Relaxed structures: BaMg2Sn2

Films of BaMg2Sn2 with (100) faces were cut to different thicknesses. Each has the bulk's composition, and bare surfaces. The in-plane lattice was held at the bulk's, and all atoms relaxed.

BaMg2Sn2 (P4/nmm), relaxed in r2SCAN:
{"group": "P4/nmm", "origin": 2, "cell": {"a": 4.925, "c": 24.263}, "sites": [["Ba", "2c", 0.25, 0.25, 0.3803], ["Ba", "2c", 0.25, 0.25, 0.8709], ["Mg", "2a", 0.25, 0.75, 0], ["Mg", "2c", 0.25, 0.25, 0.5652], ["Mg", "4f", 0.25, 0.75, 0.2524], ["Sn", "2b", 0.25, 0.75, 0.5], ["Sn", "2c", 0.25, 0.25, 0.066], ["Sn", "2c", 0.25, 0.25, 0.185], ["Sn", "2c", 0.25, 0.25, 0.682]]}

BaMg2Sn2 (P4/nmm), relaxed in PBEsol:
{"group": "P4/nmm", "origin": 2, "cell": {"a": 4.871, "c": 24.101}, "sites": [["Ba", "2c", 0.25, 0.25, 0.3805], ["Ba", "2c", 0.25, 0.25, 0.8706], ["Mg", "2a", 0.25, 0.75, 0], ["Mg", "2c", 0.25, 0.25, 0.5654], ["Mg", "4f", 0.25, 0.75, 0.2525], ["Sn", "2b", 0.25, 0.75, 0.5], ["Sn", "2c", 0.25, 0.25, 0.0665], ["Sn", "2c", 0.25, 0.25, 0.1847], ["Sn", "2c", 0.25, 0.25, 0.6815]]}

BaMg2Sn2 (P4/nmm), relaxed in r2SCAN+rVV10:
{"group": "P4/nmm", "origin": 2, "cell": {"a": 4.902, "c": 24.16}, "sites": [["Ba", "2c", 0.25, 0.25, 0.3803], ["Ba", "2c", 0.25, 0.25, 0.8709], ["Mg", "2a", 0.25, 0.75, 0], ["Mg", "2c", 0.25, 0.25, 0.5653], ["Mg", "4f", 0.25, 0.75, 0.2524], ["Sn", "2b", 0.25, 0.75, 0.5], ["Sn", "2c", 0.25, 0.25, 0.0661], ["Sn", "2c", 0.25, 0.25, 0.185], ["Sn", "2c", 0.25, 0.25, 0.6819]]}

The (100) surface of BaMg2Sn2 (P4/nmm), 4.9 Å film, relaxed in r2SCAN:
20
Lattice="4.9245 0 0 0 24.2613 0 0 0 15.4357" pbc="T T F"
Mg 2.462 5.701 5.734
Sn 0 4.256 5.916
Ba 0 9.627 6.121
Sn 0 1.46 6.442
Sn 2.462 12.247 6.528
Mg 2.462 0.056 6.553
Mg 0 13.946 6.645
Ba 0 20.975 7.106
Mg 2.462 17.933 7.513
Sn 0 16.608 7.606
Sn 2.462 7.654 7.83
Mg 0 6.328 7.923
Ba 2.462 3.286 8.33
Mg 2.462 10.316 8.791
Sn 0 12.015 8.908
Mg 0 24.206 8.883
Sn 2.462 22.802 8.994
Ba 2.462 14.635 9.314
Sn 2.462 20.005 9.52
Mg 0 18.56 9.702

The (100) surface of BaMg2Sn2 (P4/nmm), 4.9 Å film, relaxed in PBEsol:
20
Lattice="4.8714 0 0 0 24.1007 0 0 0 15.4357" pbc="T T F"
Mg 2.436 5.786 6.002
Sn 0 4.311 6.135
Ba 0 9.441 6.371
Mg 2.436 0.063 6.539
Sn 0 1.493 6.483
Mg 0 13.764 6.456
Sn 2.436 12.042 6.576
Ba 0 20.902 6.998
Sn 0 16.486 7.242
Mg 2.436 17.86 7.155
Sn 2.436 7.615 8.193
Mg 0 6.241 8.28
Ba 2.436 3.199 8.438
Sn 0 12.058 8.86
Mg 0 24.038 8.897
Mg 2.436 10.337 8.979
Sn 2.436 22.608 8.953
Ba 2.436 14.66 9.065
Sn 2.436 19.789 9.301
Mg 0 18.315 9.433

The (100) surface of BaMg2Sn2 (P4/nmm), 4.9 Å film, relaxed in r2SCAN+rVV10:
20
Lattice="4.9015 0 0 0 24.1617 0 0 0 15.4357" pbc="T T F"
Mg 2.451 5.675 5.722
Sn 0 4.226 5.912
Ba 0 9.581 6.119
Sn 0 1.437 6.429
Mg 2.451 0.035 6.538
Sn 2.451 12.19 6.546
Mg 0 13.898 6.632
Ba 0 20.904 7.11
Mg 2.451 17.876 7.51
Sn 0 16.547 7.61
Sn 2.451 7.615 7.826
Mg 0 6.286 7.926
Ba 2.451 3.258 8.326
Mg 2.451 10.264 8.804
Sn 0 11.971 8.89
Mg 0 24.127 8.898
Sn 2.451 22.725 9.006
Ba 2.451 14.581 9.316
Sn 2.451 19.936 9.523
Mg 0 18.487 9.714

The (100) surface of BaMg2Sn2 (P4/nmm), 7.3 Å film, relaxed in r2SCAN:
30
Lattice="4.9245 0 0 0 24.2613 0 0 0 17.8714" pbc="T T F"
Mg 0 13.736 6.218
Sn 0 16.614 6.337
Sn 0 1.676 6.432
Sn 0 4.519 6.436
Sn 2.462 12.072 6.354
Ba 0 9.487 6.534
Mg 2.462 17.81 6.525
Mg 2.462 0.296 6.597
Mg 2.462 5.894 6.677
Ba 0 20.895 6.728
Mg 0 0.104 8.936
Ba 2.462 3.107 8.936
Mg 0 6.143 8.936
Sn 2.462 7.844 8.936
Mg 2.462 10.726 8.936
Sn 0 12.333 8.936
Ba 2.462 14.963 8.936
Mg 0 17.87 8.936
Sn 2.462 19.696 8.936
Sn 2.462 22.661 8.936
Ba 0 20.895 11.143
Mg 2.462 5.894 11.194
Mg 2.462 0.296 11.274
Ba 0 9.487 11.338
Mg 2.462 17.81 11.346
Sn 0 1.676 11.439
Sn 0 4.519 11.436
Sn 2.462 12.072 11.517
Sn 0 16.614 11.534
Mg 0 13.736 11.653

The (100) surface of BaMg2Sn2 (P4/nmm), 7.3 Å film, relaxed in PBEsol:
30
Lattice="4.8714 0 0 0 24.1007 0 0 0 17.8714" pbc="T T F"
Mg 0 13.643 6.229
Sn 0 16.495 6.327
Sn 0 1.659 6.435
Sn 0 4.474 6.436
Sn 2.436 11.985 6.383
Mg 2.436 17.748 6.544
Mg 2.436 0.244 6.607
Ba 0 9.43 6.575
Mg 2.436 5.879 6.687
Ba 0 20.778 6.751
Mg 0 0.112 8.936
Ba 2.436 3.069 8.936
Mg 0 6.072 8.936
Sn 2.436 7.804 8.936
Mg 2.436 10.655 8.936
Sn 0 12.278 8.936
Ba 2.436 14.889 8.936
Mg 0 17.731 8.936
Sn 2.436 19.549 8.936
Sn 2.436 22.49 8.936
Ba 0 20.778 11.121
Mg 2.436 5.879 11.184
Mg 2.436 0.244 11.265
Ba 0 9.43 11.297
Mg 2.436 17.748 11.327
Sn 0 1.659 11.437
Sn 0 4.474 11.435
Sn 2.436 11.985 11.488
Sn 0 16.495 11.545
Mg 0 13.643 11.643

The (100) surface of BaMg2Sn2 (P4/nmm), 7.3 Å film, relaxed in r2SCAN+rVV10:
30
Lattice="4.9015 0 0 0 24.1617 0 0 0 17.8714" pbc="T T F"
Mg 0 13.674 6.217
Sn 0 1.664 6.441
Sn 0 4.496 6.44
Sn 2.451 12.015 6.368
Sn 0 16.54 6.359
Ba 0 9.43 6.536
Mg 2.451 17.758 6.526
Mg 2.451 0.276 6.581
Mg 2.451 5.876 6.669
Ba 0 20.843 6.721
Mg 0 0.104 8.936
Ba 2.451 3.088 8.936
Mg 0 6.107 8.936
Sn 2.451 7.803 8.936
Mg 2.451 10.67 8.936
Sn 0 12.281 8.936
Ba 2.451 14.911 8.936
Mg 0 17.821 8.936
Sn 2.451 19.626 8.936
Sn 2.451 22.572 8.936
Mg 2.451 5.876 11.203
Ba 0 20.843 11.151
Mg 2.451 0.276 11.29
Ba 0 9.43 11.335
Mg 2.451 17.758 11.345
Sn 0 1.664 11.43
Sn 0 4.496 11.431
Sn 2.451 12.015 11.503
Sn 0 16.54 11.513
Mg 0 13.674 11.654

The (100) surface of BaMg2Sn2 (P4/nmm), 9.7 Å film, relaxed in r2SCAN:
40
Lattice="4.9245 0 0 0 24.2613 0 0 0 20.3071" pbc="T T F"
Mg 0 13.766 6.176
Sn 2.462 12.04 6.34
Mg 2.462 0.285 6.516
Sn 0 1.621 6.491
Sn 0 4.48 6.47
Ba 0 9.331 6.53
Sn 0 16.6 6.505
Mg 2.462 17.878 6.547
Mg 2.462 5.828 6.558
Ba 0 21.047 6.695
Sn 2.462 7.761 8.747
Sn 0 12.22 8.753
Sn 2.462 19.724 8.83
Sn 2.462 22.681 8.769
Mg 0 6.106 8.923
Mg 2.462 10.615 8.948
Ba 2.462 14.988 8.896
Mg 0 0.075 8.965
Ba 2.462 3.1 8.979
Mg 0 18.019 9.015
Mg 2.462 6.242 11.292
Ba 0 21.162 11.328
Mg 2.462 24.186 11.342
Ba 0 9.273 11.411
Mg 0 13.646 11.359
Mg 2.462 18.155 11.384
Sn 0 1.581 11.538
Sn 0 4.538 11.477
Sn 2.462 12.041 11.554
Sn 0 16.501 11.56
Ba 2.462 3.214 13.612
Mg 0 18.433 13.75
Mg 0 6.383 13.76
Sn 2.462 7.661 13.802
Ba 2.462 14.93 13.777
Sn 2.462 19.782 13.837
Sn 2.462 22.64 13.816
Mg 0 23.976 13.791
Sn 0 12.222 13.967
Mg 2.462 10.495 14.132

The (100) surface of BaMg2Sn2 (P4/nmm), 9.7 Å film, relaxed in PBEsol:
40
Lattice="4.8714 0 0 0 24.1007 0 0 0 20.3071" pbc="T T F"
Mg 0 13.655 6.179
Sn 2.436 11.944 6.409
Mg 2.436 0.253 6.542
Sn 0 1.612 6.509
Sn 0 4.443 6.489
Sn 0 16.477 6.525
Mg 2.436 5.82 6.566
Ba 0 9.282 6.593
Mg 2.436 17.792 6.555
Ba 0 20.909 6.745
Sn 2.436 7.722 8.757
Sn 0 12.145 8.752
Sn 2.436 22.513 8.793
Mg 0 6.068 8.933
Ba 2.436 14.893 8.894
Sn 2.436 19.59 8.85
Mg 0 0.077 8.979
Ba 2.436 3.084 8.981
Mg 2.436 10.543 8.995
Mg 0 17.886 9.028
Mg 2.436 6.215 11.279
Mg 0 13.558 11.313
Ba 0 21.017 11.326
Mg 2.436 24.024 11.328
Ba 0 9.207 11.414
Mg 2.436 18.033 11.374
Sn 0 1.587 11.514
Sn 0 4.51 11.457
Sn 2.436 11.956 11.555
Sn 0 16.379 11.551
Ba 2.436 3.191 13.562
Ba 2.436 14.819 13.714
Mg 0 18.28 13.741
Mg 0 6.308 13.752
Sn 2.436 7.624 13.782
Sn 2.436 19.657 13.818
Sn 2.436 22.489 13.798
Mg 0 23.848 13.765
Sn 0 12.157 13.898
Mg 2.436 10.445 14.128

The (100) surface of BaMg2Sn2 (P4/nmm), 9.7 Å film, relaxed in r2SCAN+rVV10:
40
Lattice="4.9015 0 0 0 24.1617 0 0 0 20.3071" pbc="T T F"
Mg 0 13.705 6.173
Sn 2.451 11.984 6.367
Mg 2.451 0.273 6.517
Sn 0 1.615 6.506
Sn 0 4.461 6.491
Ba 0 9.283 6.542
Sn 0 16.527 6.52
Mg 2.451 17.813 6.543
Mg 2.451 5.815 6.562
Ba 0 20.97 6.695
Sn 2.451 7.728 8.762
Sn 0 12.169 8.755
Sn 2.451 19.646 8.831
Sn 2.451 22.586 8.779
Mg 0 6.082 8.936
Ba 2.451 14.929 8.898
Mg 0 0.071 8.97
Ba 2.451 3.087 8.984
Mg 2.451 10.568 8.964
Mg 0 17.953 9.015
Mg 2.451 6.209 11.293
Mg 0 13.594 11.343
Ba 0 21.075 11.323
Mg 2.451 24.091 11.338
Ba 0 9.233 11.409
Mg 2.451 18.08 11.371
Sn 0 1.575 11.528
Sn 0 4.515 11.476
Sn 0 16.433 11.545
Sn 2.451 11.993 11.553
Ba 2.451 3.191 13.612
Mg 0 18.347 13.745
Mg 0 6.349 13.764
Sn 2.451 7.635 13.787
Ba 2.451 14.878 13.765
Sn 2.451 19.7 13.816
Sn 2.451 22.547 13.801
Mg 0 23.889 13.79
Sn 0 12.178 13.94
Mg 2.451 10.456 14.134
